Relaxed structures: Y2CoGa8

The amount of In in Y2CoGa8 was varied, by putting it in place of one Ga atom (site 3 of 3) in cells of 22 and 11 atoms. In each cell the atoms and the lattice relaxed.

Y2CoGa8 (P4/mmm), relaxed in LDA:
{"group": "P4/mmm", "cell": {"a": 4.124, "c": 10.858}, "sites": [["Co", "1a", 0, 0, 0], ["Ga", "2e", 0, 0.5, 0.5], ["Ga", "2h", 0.5, 0.5, 0.3043], ["Ga", "4i", 0, 0.5, 0.1161], ["Y", "2g", 0, 0, 0.3059]]}

In substituting for Ga (site 3 of 3) in Y2CoGa8 (P4/mmm), 6.25% In, relaxed in LDA:
{"group": "I4mm", "cell": {"a": 5.885, "c": 21.698}, "sites": [["Co", "4b", 0, 0.5, 0.0006], ["Ga", "2a", 0, 0, 0.1546], ["Ga", "2a", 0, 0, 0.649], ["Ga", "2a", 0, 0, 0.8502], ["Ga", "8c", 0.239, 0.239, 0.7491], ["Ga", "8c", 0.2477, 0.2477, 0.9428], ["Ga", "8c", 0.2485, 0.2485, 0.0584], ["In", "2a", 0, 0, 0.3437], ["Y", "4b", 0, 0.5, 0.1526], ["Y", "4b", 0, 0.5, 0.3474]]}

In substituting for Ga (site 3 of 3) in Y2CoGa8 (P4/mmm), 6.25% In, relaxed in r2SCAN:
{"group": "I4mm", "cell": {"a": 5.998, "c": 22.079}, "sites": [["Co", "4b", 0, 0.5, 0.0006], ["Ga", "2a", 0, 0, 0.154], ["Ga", "2a", 0, 0, 0.6479], ["Ga", "2a", 0, 0, 0.8516], ["Ga", "8c", 0.2364, 0.2364, 0.7493], ["Ga", "8c", 0.2482, 0.2482, 0.9433], ["Ga", "8c", 0.2483, 0.2483, 0.0579], ["In", "2a", 0, 0, 0.3432], ["Y", "4b", 0, 0.5, 0.1523], ["Y", "4b", 0, 0.5, 0.3478]]}

In substituting for Ga (site 3 of 3) in Y2CoGa8 (P4/mmm), 12.5% In, relaxed in LDA:
11
Lattice="4.1963 0 0 0 4.1963 0 0 0 10.8666" pbc="T T T"
Co 0 0 0.028
Ga 2.098 0 1.278
Ga 0 2.098 1.278
Y 0 0 3.308
Ga 2.098 2.098 3.294
Ga 2.098 0 5.386
Ga 0 2.098 5.386
In 2.098 2.098 7.531
Y 0 0 7.551
Ga 2.098 0 9.646
Ga 0 2.098 9.646

In substituting for Ga (site 3 of 3) in Y2CoGa8 (P4/mmm), 12.5% In, relaxed in r2SCAN:
11
Lattice="4.2768 0 0 0 4.2768 0 0 0 11.0613" pbc="T T T"
Co 0 0 0.03
Ga 2.138 0 1.289
Ga 0 2.138 1.289
Ga 2.138 2.138 3.338
Y 0 0 3.361
Ga 2.138 0 5.485
Ga 0 2.138 5.485
Y 0 0 7.694
In 2.138 2.138 7.675
Ga 2.138 0 9.83
Ga 0 2.138 9.83
